Relaxed structures: MoRu2Si

In MoRu2Si, a fraction x of the Ru atoms was replaced by Rh. Every composition used one cell of 8 atoms with 4 of these sites, and the atoms and the lattice relaxed.

MoRu2Si (P4/mmm), relaxed in AM05 (VASP):
{"group": "P4/mmm", "cell": {"a": 2.847, "c": 6.518}, "sites": [["Mo", "1c", 0.5, 0.5, 0], ["Ru", "2g", 0, 0, 0.2803], ["Si", "1d", 0.5, 0.5, 0.5]]}

MoRu2Si (P4/mmm), relaxed in MS-PBEl (VASP):
{"group": "P4/mmm", "cell": {"a": 2.861, "c": 6.55}, "sites": [["Mo", "1c", 0.5, 0.5, 0], ["Ru", "2g", 0, 0, 0.281], ["Si", "1d", 0.5, 0.5, 0.5]]}

MoRu2Si (P4/mmm), relaxed in HSE06 (our DFT code):
{"group": "P4/mmm", "cell": {"a": 2.845, "c": 6.527}, "sites": [["Mo", "1c", 0.5, 0.5, 0], ["Ru", "2g", 0, 0, 0.2817], ["Si", "1d", 0.5, 0.5, 0.5]]}

Mo2Ru3RhSi2 (I4mm), relaxed in PBEsol (our DFT code):
{"group": "I4mm", "cell": {"a": 3.991, "c": 13.348}, "sites": [["Mo", "4b", 0, 0.5, 0.4976], ["Rh", "2a", 0, 0, 0.143], ["Ru", "2a", 0, 0, 0.3596], ["Ru", "2a", 0, 0, 0.6405], ["Ru", "2a", 0, 0, 0.8592], ["Si", "4b", 0, 0.5, 0.2513]]}

Mo2Ru3RhSi2 (I4mm), relaxed in MS-PBEl (VASP):
{"group": "I4mm", "cell": {"a": 4.004, "c": 13.394}, "sites": [["Mo", "4b", 0, 0.5, 0.4975], ["Rh", "2a", 0, 0, 0.1437], ["Ru", "2a", 0, 0, 0.3594], ["Ru", "2a", 0, 0, 0.6408], ["Ru", "2a", 0, 0, 0.8585], ["Si", "4b", 0, 0.5, 0.2514]]}

Mo2Ru3RhSi2 (I4mm), relaxed in r2SCAN+SOC (our DFT code):
{"group": "I4mm", "cell": {"a": 4.005, "c": 13.402}, "sites": [["Mo", "4b", 0, 0.5, 0.4974], ["Rh", "2a", 0, 0, 0.144], ["Ru", "2a", 0, 0, 0.3589], ["Ru", "2a", 0, 0, 0.641], ["Ru", "2a", 0, 0, 0.8584], ["Si", "4b", 0, 0.5, 0.2514]]}

MoRuRhSi (I4/mmm), relaxed in PBEsol (our DFT code):
{"group": "I4/mmm", "cell": {"a": 3.961, "c": 13.556}, "sites": [["Mo", "4c", 0, 0.5, 0], ["Rh", "4e", 0, 0, 0.1431], ["Ru", "4e", 0, 0, 0.3586], ["Si", "4d", 0, 0.5, 0.25]]}

MoRuRhSi (I4/mmm), relaxed in AM05 (VASP):
{"group": "I4/mmm", "cell": {"a": 3.954, "c": 13.53}, "sites": [["Mo", "4c", 0, 0.5, 0], ["Rh", "4e", 0, 0, 0.143], ["Ru", "4e", 0, 0, 0.3588], ["Si", "4d", 0, 0.5, 0.25]]}

MoRuRhSi (I4/mmm), relaxed in MS-PBEl (VASP):
{"group": "I4/mmm", "cell": {"a": 3.974, "c": 13.6}, "sites": [["Mo", "4c", 0, 0.5, 0], ["Rh", "4e", 0, 0, 0.144], ["Ru", "4e", 0, 0, 0.3586], ["Si", "4d", 0, 0.5, 0.25]]}

MoRuRhSi (I4/mmm), relaxed in r2SCAN+SOC (our DFT code):
{"group": "I4/mmm", "cell": {"a": 3.973, "c": 13.621}, "sites": [["Mo", "4c", 0, 0.5, 0], ["Rh", "4e", 0, 0, 0.1445], ["Ru", "4e", 0, 0, 0.3583], ["Si", "4d", 0, 0.5, 0.25]]}

MoRuRhSi (I4/mmm), relaxed in HSE06 (our DFT code):
{"group": "I4/mmm", "cell": {"a": 3.954, "c": 13.544}, "sites": [["Mo", "4c", 0, 0.5, 0], ["Rh", "4e", 0, 0, 0.145], ["Ru", "4e", 0, 0, 0.3585], ["Si", "4d", 0, 0.5, 0.25]]}

Mo2RuRh3Si2 (I4mm), relaxed in PBEsol (our DFT code):
{"group": "I4mm", "cell": {"a": 3.936, "c": 13.768}, "sites": [["Mo", "4b", 0, 0.5, 0.4982], ["Rh", "2a", 0, 0, 0.1432], ["Rh", "2a", 0, 0, 0.3565], ["Rh", "2a", 0, 0, 0.6446], ["Ru", "2a", 0, 0, 0.8568], ["Si", "4b", 0, 0.5, 0.2512]]}

Mo2RuRh3Si2 (I4mm), relaxed in MS-PBEl (VASP):
{"group": "I4mm", "cell": {"a": 3.947, "c": 13.823}, "sites": [["Mo", "4b", 0, 0.5, 0.4981], ["Rh", "2a", 0, 0, 0.1436], ["Rh", "2a", 0, 0, 0.3558], ["Rh", "2a", 0, 0, 0.645], ["Ru", "2a", 0, 0, 0.8569], ["Si", "4b", 0, 0.5, 0.2513]]}

Mo2RuRh3Si2 (I4mm), relaxed in r2SCAN+SOC (our DFT code):
{"group": "I4mm", "cell": {"a": 3.949, "c": 13.838}, "sites": [["Mo", "4b", 0, 0.5, 0.4981], ["Rh", "2a", 0, 0, 0.1441], ["Rh", "2a", 0, 0, 0.3549], ["Rh", "2a", 0, 0, 0.6459], ["Ru", "2a", 0, 0, 0.8565], ["Si", "4b", 0, 0.5, 0.2512]]}

MoRh2Si (P4/mmm), relaxed in r2SCAN (our DFT code):
{"group": "P4/mmm", "cell": {"a": 2.777, "c": 7.022}, "sites": [["Mo", "1c", 0.5, 0.5, 0], ["Rh", "2g", 0, 0, 0.2923], ["Si", "1d", 0.5, 0.5, 0.5]]}

MoRh2Si (P4/mmm), relaxed in PBEsol (our DFT code):
{"group": "P4/mmm", "cell": {"a": 2.771, "c": 6.967}, "sites": [["Mo", "1c", 0.5, 0.5, 0], ["Rh", "2g", 0, 0, 0.2899], ["Si", "1d", 0.5, 0.5, 0.5]]}

MoRh2Si (P4/mmm), relaxed in MS-PBEl (VASP):
{"group": "P4/mmm", "cell": {"a": 2.775, "c": 7.016}, "sites": [["Mo", "1c", 0.5, 0.5, 0], ["Rh", "2g", 0, 0, 0.2905], ["Si", "1d", 0.5, 0.5, 0.5]]}

MoRh2Si (P4/mmm), relaxed in r2SCAN+SOC (our DFT code):
{"group": "P4/mmm", "cell": {"a": 2.777, "c": 7.023}, "sites": [["Mo", "1c", 0.5, 0.5, 0], ["Rh", "2g", 0, 0, 0.2923], ["Si", "1d", 0.5, 0.5, 0.5]]}

MoRh2Si (P4/mmm), relaxed in HSE06 (our DFT code):
{"group": "P4/mmm", "cell": {"a": 2.757, "c": 7.021}, "sites": [["Mo", "1c", 0.5, 0.5, 0], ["Rh", "2g", 0, 0, 0.293], ["Si", "1d", 0.5, 0.5, 0.5]]}
